Computed properties of BaMgAl2Si (Imm2)

The starting structure is a calculated one from the Alexandria database (agm005003406).

Method
The geometry is from r2SCAN (our DFT code, 500 eV cutoff) under symmetry constraints. Values from PBEsol (our DFT code) follow a separate relaxation.

Computing times, on virtual CPUs of a shared AMD EPYC server
Method | k-points | One run
r2SCAN (our DFT code) | 9×9×9 | 84 s on 1 CPU
PBEsol (our DFT code) | 9×9×9 | 39 s on 1 CPU
SCAN+rVV10 (VASP) | 9×9×9 | not given
SCAN (GPAW) | 9×9×9 | not given
HSE06 (our DFT code) | 7×7×7 | 64 s on 4 CPUs
HSEsol+SOC (our DFT code) | 7×7×7 | 7 min on 8 CPUs
One run is the wall time to compute the 5-atom cell from scratch, at fixed geometry with those k-points, plus any analysis of its bands, orbitals and charges, which differs between methods.

The plasma energy is the unscreened one, from the bands' slopes on the Fermi surface, which was sampled on a fine grid of its own, and not on the k-mesh. It is not the plasmon's energy, which is shifted by transitions between bands. Among metals that have been measured, Drude fits to optical data mostly come within 10% of such values for simple and noble metals. They are up to about 40% lower for transition metals and their compounds, and lower still for strongly correlated ones. The mean over directions is a root mean square. The resistivity is only the part that phonons cause in a perfect, ordered crystal, by the Boltzmann equation with harmonic phonons and no thermal expansion. In tests, half of 74 compounds measured 1.1 to 2 times r2SCAN's value, or 1.2 to 2.1 times PBEsol's, in part from their defects. A quarter measured more, carbides often several times as much, and a few about a third less than was computed. The mean over directions is the inverse of the mean conductivity, and is near a polycrystal's value.

Structure
Orthorhombic, Imm2 (No. 44), with a = 4.598 Å, b = 4.630 Å, c = 11.130 Å
Mg 2b (1/2, 0, 0.2431)
Al 2a (0, 0, 0.3827), 2b (0, 1/2, 0.2476)
Si 2a (0, 0, 0.6125)
Ba 2a (0, 0, 0.0003)

Properties
Property | Method and value
Formation energy (eV/atom) | r2SCAN gives −0.295, PBEsol gives −0.279
Volume per atom (Å³) | r2SCAN gives 23.69, PBEsol gives 22.98
Resistivity from phonons at 300 K (mean over directions), in μΩ cm | r2SCAN gives 52.8, PBEsol gives 40.9
Drude plasma energy (mean over directions), in eV | r2SCAN gives 2.38, PBEsol gives 2.64

It has no band gap in r2SCAN. It has none in HSE06 or HSEsol+SOC either. With a finer grid through the Fermi surface, r2SCAN gives a Drude plasma energy (mean over directions) of 2.47 eV.

Stability
At 0 K, r2SCAN finds no imaginary vibration in a supercell of 135 atoms.